Crystal record: IrPt2Al2 (P-3m1)

This crystal was modelled from RhPt2Ga2 (P-3m1) by replacing Ga by Al, then replacing Rh by Ir.

How was it computed?
We optimised the atoms and lattice with plane-wave r2SCAN in our DFT code, keeping the symmetry. For comparison we relaxed it with the hybrid HSE06 (our DFT code), PBEsol (our DFT code) and the machine-learned potential PET-OMAD-S.

Computing times, on virtual CPUs of a shared AMD EPYC server
Method | k-points | One run
r2SCAN (our DFT code) | 10×10×7 | 42 s on 1 CPU
r2SCAN (VASP) | 10×10×7 | not given
PBEsol (our DFT code) | 10×10×7 | 29 s on 1 CPU
r2SCAN+rVV10 (VASP) | 10×10×7 | not given
sX-LDA (VASP) | 8×8×6 | not given
HSE06 (our DFT code) | 8×8×6 | 56 s on 2 CPUs
PET-OMAD-S | n/a | under 1 s on 1 CPU
One run is the wall time to compute the 5-atom cell from scratch, at fixed geometry with those k-points, plus any analysis of its bands, orbitals and charges, which differs between methods. sX-LDA (VASP) takes its exact exchange from every second k-point along each axis.

HSE06 tends to make a metal's bands too wide and its moments too large, so a GGA is often nearer to measurement. The density of states is a broadened average over interpolated bands, and can be 20% or more from the value at the Fermi level itself.

Where are the atoms?
The crystal is trigonal (P-3m1). Its primitive cell in JSON:
{"lattice_angstrom": [[2.0534, -3.5565, 0.0], [2.0534, 3.5565, 0.0], [0.0, 0.0, 5.1716]], "species": ["Al", "Al", "Ir", "Pt", "Pt"], "fractional": [[0.6667, 0.3333, 0.8218], [0.3333, 0.6667, 0.1782], [0.0, 0.0, 0.0], [0.6667, 0.3333, 0.3361], [0.3333, 0.6667, 0.6639]]}

What does the calculation predict?
Property | r2SCAN | HSE06 | PBEsol | PET-OMAD-S
Formation energy (eV/atom) | −0.851 | −0.953 | −0.747 | −0.758
Volume per atom (Å³) | 15.11 | 15.00 | 15.00 | 15.01
Bulk modulus (GPa) | n/a | 205 | 203 | 193
Density of states at E_F (states/eV per atom) | 0.23 | 0.20 | 0.24 | n/a
Shear modulus (GPa) | n/a | 91 | 85 | 78
Debye temperature from elasticity (K) | n/a | 344 | 332 | 318
Highest phonon at Γ (cm⁻¹) | 360 | 362 | 363 | 366

It has no band gap in r2SCAN, and the states at the Fermi level are mainly Pt d and Ir d. It has none in sX-LDA or HSE06 either.

What is known of its stability?
At 0 K, r2SCAN finds no imaginary vibration at the zone centre.